Orthorhombic CrGeAs from first principles

The starting structure is that of NiAs2 (Pbca), with Ni replaced by Cr, and the As on one of its sites replaced by Ge.

VASP relaxed the atoms and the lattice in PBE, with PBE PAW potentials (Cr_pv, Ge_d, As), a 520 eV cutoff, Gaussian smearing of 0.1 eV and 4×4×3 k-points along the computed cell's own vectors. The spins are collinear and spin–orbit coupling is left out, so no moment has an orbital part. An atom's moment is the part within a sphere round it, so the atoms' moments needn't add up to the cell's. In a test, such moments on V to Ni lay typically 0.2 to 0.4 μB from measured ordered moments. In a test, a search of spin orders like the one below ended with antiparallel spins for three in four known antiferromagnets, and with parallel ones for seven in eight ferromagnets.

Computing times, on virtual CPUs of a shared Intel Xeon server
Method | k-points | Work | Runs | Total CPU time
PBE (VASP) | 4×4×3 | 1 cell of 24 atoms, relaxed | 9 | 9.8 h
A total includes any relaxation, mostly from another method's geometry, and further runs for band edges, spin states, other properties or references, whose cells and meshes can differ.

The atoms moved far, or the cell changed much in shape, as it relaxed. So its bonds may not be those of the starting structure. The PBE formation energy is against the pure elements, each relaxed by the same method, and has no fitted corrections. In a test on known compounds, such values lay typically 0.05 eV per atom from measured enthalpies, and over 0.18 in one case of ten.

The crystal is orthorhombic, Pbca (No. 61), with a = 6.538 Å, b = 6.618 Å, c = 9.745 Å. These and the sites are of the conventional cell, and the computed one has 24 atoms.

Element | Site | Position | Spin moment in PBE (μB)
Cr | 8c | 0.0039, 0.2177, 0.3762 | 2.71
Ge | 8c | 0.1365, 0.0800, 0.1134 | −0.04
As | 8c | 0.3699, 0.3534, 0.3673 | −0.07

Net spin moment of the 24-atom cell: PBE gives 22.35 μB
Formation energy: PBE gives 0.105 eV/atom
Volume: PBE gives 17.57 Å³ per atom

In PBE the state given has parallel spins, and no gap or one of under 0.1 eV. Its spins started with sizes of 3 μB on Cr. The crystal was first relaxed from a start with parallel spins, and two other patterns of signs were then tried at that geometry. The first state is the one given. The nearest other had antiparallel spins that don't cancel, with a net moment of 16.73 μB for this cell, and lay 15 meV per atom of Cr above it. An order that wasn't tried may lie lower. The relaxation kept the symmetry of the atoms and their starting spins. Any distortions of under 0.02 Å were then averaged out.

As the formation energy is positive, the crystal is unstable against its elements in this method.